Tetragonal SrMoAsO2 from first principles

SrMoAsO2 was derived from SrMoNO2 (P4/mmm) by replacing N by As.

How was it computed?
The geometry is from r2SCAN (VASP, 520 eV cutoff) under symmetry constraints. Single-point runs followed with the hybrid HSE06 (VASP). Values from the machine-learned potential PET-OMAD-S and SOGGA (VASP) follow a separate relaxation.

Computing times, on virtual CPUs of a shared Intel Xeon server
Method | k-points | One run
r2SCAN (VASP) | 9×9×9 | not given
r2SCAN (GPAW) | 9×9×9 | 89 s on 8 CPUs
SOGGA (VASP) | 9×9×9 | not given
r2SCAN+rVV10 (VASP) | 9×9×9 | not given
HSE06 (VASP) | 8×8×8 | not given
PET-OMAD-S | n/a | under 1 s on 1 CPU
PBEsol+DMFT (w2dynamics) | 12×12×10 | not given
One run is the wall time to compute the 5-atom cell from scratch, at fixed geometry with those k-points, plus any analysis of its bands, orbitals and charges, which differs between methods. HSE06 (VASP) takes its exact exchange from every second k-point along each axis. DMFT's k-points and times are for primitive cells, which can have fewer atoms, and one run covers its bands and all the iterations of its loop.

The cell's proportions changed by 25% as it relaxed. A machine-learned potential finds that this structure, once disturbed, distorts and gains at least 192 meV per atom. HSE06 tends to make a metal's bands too wide and its moments too large, so a GGA is often nearer to measurement. SOGGA is a GGA for solids, which keeps the gradient expansion to second order. The density of states is a broadened average over interpolated bands, and can be 20% or more from the value at the Fermi level itself.

What does the calculation predict?
Property | Method and value
Formation energy (eV/atom) | r2SCAN gives −1.572, SOGGA gives −1.419
Volume per atom (Å³) | r2SCAN gives 16.48, PET-OMAD-S gives 16.14, SOGGA gives 16.05
Bulk modulus (GPa) | PET-OMAD-S gives 140
Density of states at E_F (states/eV per atom) | r2SCAN gives 0.34, HSE06 gives 0.22, SOGGA gives 0.35

It has no band gap in r2SCAN, and the states at the Fermi level are mainly Mo d. It has none in HSE06 either. Dynamical mean-field theory (PBEsol+DMFT in w2dynamics; U = 3.7 eV and J = 0.53 eV on Mo d; a static U of 2 eV on As p and 8 eV on O p) describes the paramagnet at 600 K. Such results depend on U and J, and some true Mott insulators stay metals. The paramagnet is a Fermi liquid. It has a mass enhancement of 1.2 and no large unscreened d moment.

What is known of its stability?
At 0 K, PET-OMAD-S finds it unstable, with imaginary vibration at the zone centre (down to 108i cm⁻¹).

Where are the atoms?
Tetragonal, P4/mmm (No. 123), with a = 4.051 Å, c = 5.020 Å
As 1c (1/2, 1/2, 0)
O 2e (0, 1/2, 1/2)
Sr 1a (0, 0, 0)
Mo 1d (1/2, 1/2, 1/2)